Relaxed structures: Sr2HfO4

In Sr2HfO4, every Hf atom was replaced by Cr or Ir. Each began in the structure of Sr2HfO4, and the atoms and the lattice relaxed within its symmetry.

Sr2IrO4 (I4/mmm), held on the lattice of Sr2HfO4, spin-polarized, relaxed in PBE (VASP):
{"group": "I4/mmm", "cell": {"a": 4.115, "c": 12.827}, "sites": [["Ir", "2a", 0, 0, 0], ["O", "4c", 0, 0.5, 0], ["O", "4e", 0, 0, 0.1619], ["Sr", "4e", 0, 0, 0.3556]]}
